Crystal record: BaLa2SnO6 (R3)

BaLa2SnO6 was modelled from CaLa2SnO6 (R3) by replacing Ca by Ba.

Method
We optimised the atoms and lattice with plane-wave r2SCAN in our DFT code, keeping the symmetry. We then ran the hybrid HSE06 (our DFT code) on the result. For comparison we relaxed it with PBEsol (our DFT code) and the machine-learned potential MACE-MPA-0.

Computing times, on virtual CPUs of a shared AMD EPYC server
Method | k-points | One run
r2SCAN (our DFT code) | 6×6×6 | 1.7 min on 1 CPU
PBEsol (our DFT code) | 6×6×6 | 44 s on 1 CPU
r2SCAN+D3(BJ) (our DFT code) | 6×6×6 | 43 s on 1 CPU
LMBJ (VASP) | 6×6×6 | not given
HSE06 (our DFT code) | 3×3×3 | 57 s on 1 CPU
DD-r2SCANH (our DFT code) | 3×3×3 | 80 s on 1 CPU
HSE06+BSE (VASP) | 5×5×5 | not given
MACE-MPA-0 | n/a | under 1 s on 1 CPU
One run is the wall time to compute the 10-atom cell from scratch, at fixed geometry with those k-points, plus any analysis of its bands, orbitals and charges, which differs between methods. One run of DD-r2SCANH (our DFT code) leaves out the run for its permittivity. The time of a method with +BSE in its name includes its semilocal bands and screening, but not the run whose gap it borrows.

Structure
Trigonal, R3 (No. 146, hexagonal axes), with a = 6.101 Å, c = 15.729 Å
O 9b (0.3056, 0.3927, 0.2657), 9b (0.0434, 0.3537, 0.1128)
Ba 3a (0, 0, 0.9834)
Sn 3a (0, 0, 0.5091)
La 3a (0, 0, 0.2131), 3a (0, 0, 0.7216)

Ba has 6 O at 2.54 to 2.88 Å; La has 6 O at 2.33 to 2.58 Å; Sn has 6 O at 2.09 to 2.13 Å.

Properties
Property | r2SCAN | HSE06 | PBEsol | MACE-MPA-0
Band gap (eV) | 3.82 | 4.77 | 3.15 | n/a
Formation energy (eV/atom) | −2.940 | n/a | −2.762 | −2.876
Volume per atom (Å³) | 16.90 | n/a | 16.61 | 17.47
Mean static permittivity | 18.3 | n/a | 18.9 | n/a
Bulk modulus (GPa) | n/a | n/a | 101 | 96
Harmonic-mean electron mass (m_e) | 0.530 | n/a | 0.520 | n/a
Long-wavelength refractive index | 2.01 | n/a | 2.10 | n/a
Shear modulus (GPa) | n/a | n/a | 34 | 34

In r2SCAN the gap is indirect; the valence edge is mainly O p.

Stability
At 0 K, r2SCAN finds no imaginary vibration at the zone centre, though MACE-MPA-0 finds a vibration that is very soft or unstable.